Relaxed structures: HfVS3Te

Biaxial strain was applied to HfVS3Te in the (0001) plane. Positive strain is tensile. Indices refer to the conventional cell of the ordered crystal (P3m1). The atoms and the rest of the lattice relaxed, so that the only stress is the imposed one.

HfVS3Te (P3m1), -3% biaxial strain in the (0001) plane, spin-polarized, relaxed in r2SCAN+rVV10 (VASP):
{"group": "P3m1", "cell": {"a": 3.463, "c": 12.484}, "sites": [["Hf", "1c", "2/3", "1/3", 0.6147], ["S", "1a", 0, 0, 0.7359], ["S", "1b", "1/3", "2/3", 0.4944], ["S", "1c", "2/3", "1/3", 0.2511], ["Te", "1b", "1/3", "2/3", 0.9993], ["V", "1a", 0, 0, 0.1545]]}

HfVS3Te (P3m1), -3% biaxial strain in the (0001) plane, spin-polarized, relaxed in rev-vdW-DF2 (VASP):
{"group": "P3m1", "cell": {"a": 3.434, "c": 12.277}, "sites": [["Hf", "1c", "2/3", "1/3", 0.6158], ["S", "1a", 0, 0, 0.7414], ["S", "1b", "1/3", "2/3", 0.4909], ["S", "1c", "2/3", "1/3", 0.2519], ["Te", "1b", "1/3", "2/3", 0.9981], ["V", "1a", 0, 0, 0.1519]]}

HfVS3Te (P3m1), +1.5% biaxial strain in the (0001) plane, spin-polarized, relaxed in r2SCAN+rVV10 (VASP):
{"group": "P3m1", "cell": {"a": 3.623, "c": 12.175}, "sites": [["Hf", "1c", "2/3", "1/3", 0.6137], ["S", "1a", 0, 0, 0.7321], ["S", "1b", "1/3", "2/3", 0.4962], ["S", "1c", "2/3", "1/3", 0.2466], ["Te", "1b", "1/3", "2/3", 0.0045], ["V", "1a", 0, 0, 0.1569]]}

HfVS3Te (P3m1), +1.5% biaxial strain in the (0001) plane, spin-polarized, relaxed in rev-vdW-DF2 (VASP):
{"group": "P3m1", "cell": {"a": 3.593, "c": 12.051}, "sites": [["Hf", "1c", "2/3", "1/3", 0.6145], ["S", "1a", 0, 0, 0.7365], ["S", "1b", "1/3", "2/3", 0.4933], ["S", "1c", "2/3", "1/3", 0.2479], ["Te", "1b", "1/3", "2/3", 0.0023], ["V", "1a", 0, 0, 0.1555]]}

HfVS3Te (P3m1), +3% biaxial strain in the (0001) plane, spin-polarized, relaxed in r2SCAN+rVV10 (VASP):
{"group": "P3m1", "cell": {"a": 3.677, "c": 12.074}, "sites": [["Hf", "1c", "2/3", "1/3", 0.6136], ["S", "1a", 0, 0, 0.7309], ["S", "1b", "1/3", "2/3", 0.4971], ["S", "1c", "2/3", "1/3", 0.2448], ["Te", "1b", "1/3", "2/3", 0.0056], ["V", "1a", 0, 0, 0.1579]]}

HfVS3Te (P3m1), +3% biaxial strain in the (0001) plane, spin-polarized, relaxed in rev-vdW-DF2 (VASP):
{"group": "P3m1", "cell": {"a": 3.646, "c": 11.961}, "sites": [["Hf", "1c", "2/3", "1/3", 0.6142], ["S", "1a", 0, 0, 0.735], ["S", "1b", "1/3", "2/3", 0.4942], ["S", "1c", "2/3", "1/3", 0.2463], ["Te", "1b", "1/3", "2/3", 0.0035], ["V", "1a", 0, 0, 0.1569]]}
